Relaxed structures: Au3InSb2

A uniaxial stress strained Au3InSb2 along [100]. Positive strain is tensile. Indices refer to the conventional cell of the ordered crystal (Cmcm). The atoms and the rest of the lattice relaxed, so that the only stress is the imposed one.

Au3InSb2 (Cmcm), relaxed in N12 (VASP):
{"group": "Cmcm", "cell": {"a": 13.123, "b": 7.569, "c": 5.559}, "sites": [["Au", "4a", 0, 0, 0], ["Au", "8e", 0.1669, 0.5, 0], ["In", "4c", 0, 0.334, 0.75], ["Sb", "8g", 0.1645, 0.1705, 0.25]]}

Au3InSb2 (Cmcm), relaxed in SCAN (VASP):
{"group": "Cmcm", "cell": {"a": 13.05, "b": 7.533, "c": 5.518}, "sites": [["Au", "4a", 0, 0, 0], ["Au", "8e", 0.1649, 0.5, 0], ["In", "4c", 0, 0.3326, 0.75], ["Sb", "8g", 0.1645, 0.1711, 0.25]]}

Au3InSb2 (Cmcm), -1% uniaxial strain along [100], relaxed in r2SCAN (VASP):
{"group": "Cmcm", "cell": {"a": 13.05, "b": 7.65, "c": 5.591}, "sites": [["Au", "4a", 0, 0, 0], ["Au", "8e", 0.165, 0.5, 0], ["In", "4c", 0, 0.33, 0.25], ["Sb", "8g", 0.1643, 0.1731, 0.75]]}

Au3InSb2 (Cmcm), -1% uniaxial strain along [100], relaxed in PBEsol (VASP):
{"group": "Cmcm", "cell": {"a": 12.964, "b": 7.611, "c": 5.522}, "sites": [["Au", "4a", 0, 0, 0], ["Au", "8e", 0.1655, 0.5, 0], ["In", "4c", 0, 0.3306, 0.25], ["Sb", "8g", 0.1652, 0.1713, 0.75]]}

Au3InSb2 (Cmcm), -1% uniaxial strain along [100], relaxed in N12 (VASP):
{"group": "Cmcm", "cell": {"a": 12.983, "b": 7.634, "c": 5.563}, "sites": [["Au", "4a", 0, 0, 0], ["Au", "8e", 0.1667, 0.5, 0], ["In", "4c", 0, 0.3304, 0.25], ["Sb", "8g", 0.1646, 0.173, 0.75]]}

Au3InSb2 (Cmcm), -1% uniaxial strain along [100], relaxed in SCAN (VASP):
{"group": "Cmcm", "cell": {"a": 12.92, "b": 7.593, "c": 5.52}, "sites": [["Au", "4a", 0, 0, 0], ["Au", "8e", 0.165, 0.5, 0], ["In", "4c", 0, 0.33, 0.25], ["Sb", "8g", 0.1645, 0.1726, 0.75]]}

Au3InSb2 (Cmcm), +1% uniaxial strain along [100], relaxed in r2SCAN (VASP):
{"group": "Cmcm", "cell": {"a": 13.313, "b": 7.544, "c": 5.581}, "sites": [["Au", "4a", 0, 0, 0], ["Au", "8e", 0.1647, 0.5, 0], ["In", "4c", 0, 0.335, 0.75], ["Sb", "8g", 0.1642, 0.1699, 0.25]]}

Au3InSb2 (Cmcm), +1% uniaxial strain along [100], relaxed in PBEsol (VASP):
{"group": "Cmcm", "cell": {"a": 13.226, "b": 7.504, "c": 5.511}, "sites": [["Au", "4a", 0, 0, 0], ["Au", "8e", 0.1654, 0.5, 0], ["In", "4c", 0, 0.3359, 0.75], ["Sb", "8g", 0.1651, 0.1676, 0.25]]}

Au3InSb2 (Cmcm), +1% uniaxial strain along [100], relaxed in N12 (VASP):
{"group": "Cmcm", "cell": {"a": 13.245, "b": 7.514, "c": 5.556}, "sites": [["Au", "4a", 0, 0, 0], ["Au", "8e", 0.1669, 0.5, 0], ["In", "4c", 0, 0.3369, 0.75], ["Sb", "8g", 0.1644, 0.1685, 0.25]]}

Au3InSb2 (Cmcm), +1% uniaxial strain along [100], relaxed in SCAN (VASP):
{"group": "Cmcm", "cell": {"a": 13.181, "b": 7.48, "c": 5.512}, "sites": [["Au", "4a", 0, 0, 0], ["Au", "8e", 0.165, 0.5, 0], ["In", "4c", 0, 0.3371, 0.75], ["Sb", "8g", 0.1643, 0.1693, 0.25]]}

Au3InSb2 (Cmcm), +2% uniaxial strain along [100], relaxed in r2SCAN (VASP):
{"group": "Cmcm", "cell": {"a": 13.445, "b": 7.492, "c": 5.577}, "sites": [["Au", "4a", 0, 0, 0], ["Au", "8e", 0.1645, 0.5, 0], ["In", "4c", 0, 0.3374, 0.75], ["Sb", "8g", 0.1641, 0.1683, 0.25]]}

Au3InSb2 (Cmcm), +2% uniaxial strain along [100], relaxed in PBEsol (VASP):
{"group": "Cmcm", "cell": {"a": 13.357, "b": 7.451, "c": 5.506}, "sites": [["Au", "4a", 0, 0, 0], ["Au", "8e", 0.1653, 0.5, 0], ["In", "4c", 0, 0.3385, 0.75], ["Sb", "8g", 0.1651, 0.1658, 0.25]]}

Au3InSb2 (Cmcm), +2% uniaxial strain along [100], relaxed in N12 (VASP):
{"group": "Cmcm", "cell": {"a": 13.376, "b": 7.454, "c": 5.553}, "sites": [["Au", "4a", 0, 0, 0], ["Au", "8e", 0.1669, 0.5, 0], ["In", "4c", 0, 0.3399, 0.75], ["Sb", "8g", 0.1643, 0.1663, 0.25]]}

Au3InSb2 (Cmcm), +2% uniaxial strain along [100], relaxed in SCAN (VASP):
{"group": "Cmcm", "cell": {"a": 13.312, "b": 7.438, "c": 5.504}, "sites": [["Au", "4a", 0, 0, 0], ["Au", "8e", 0.1647, 0.5, 0], ["In", "4c", 0, 0.3381, 0.75], ["Sb", "8g", 0.1644, 0.1681, 0.25]]}

Au3InSb2 (Cmcm), +2% uniaxial strain along [100], other dimensions held, relaxed in r2SCAN (VASP):
{"group": "Cmcm", "cell": {"a": 13.445, "b": 7.597, "c": 5.586}, "sites": [["Au", "4a", 0, 0, 0], ["Au", "8e", 0.1645, 0.5, 0], ["In", "4c", 0, 0.3349, 0.75], ["Sb", "8g", 0.1641, 0.1704, 0.25]]}

Au3InSb2 (Cmcm), +2% uniaxial strain along [100], other dimensions held, relaxed in PBEsol (VASP):
{"group": "Cmcm", "cell": {"a": 13.357, "b": 7.557, "c": 5.516}, "sites": [["Au", "4a", 0, 0, 0], ["Au", "8e", 0.1655, 0.5, 0], ["In", "4c", 0, 0.3361, 0.75], ["Sb", "8g", 0.165, 0.1677, 0.25]]}

Au3InSb2 (Cmcm), +2% uniaxial strain along [100], other dimensions held, relaxed in N12 (VASP):
{"group": "Cmcm", "cell": {"a": 13.376, "b": 7.573, "c": 5.559}, "sites": [["Au", "4a", 0, 0, 0], ["Au", "8e", 0.1671, 0.5, 0], ["In", "4c", 0, 0.3369, 0.75], ["Sb", "8g", 0.1643, 0.1687, 0.25]]}

Au3InSb2 (Cmcm), +2% uniaxial strain along [100], other dimensions held, relaxed in SCAN (VASP):
{"group": "Cmcm", "cell": {"a": 13.312, "b": 7.534, "c": 5.517}, "sites": [["Au", "4a", 0, 0, 0], ["Au", "8e", 0.1649, 0.5, 0], ["In", "4c", 0, 0.337, 0.75], ["Sb", "8g", 0.1643, 0.1696, 0.25]]}
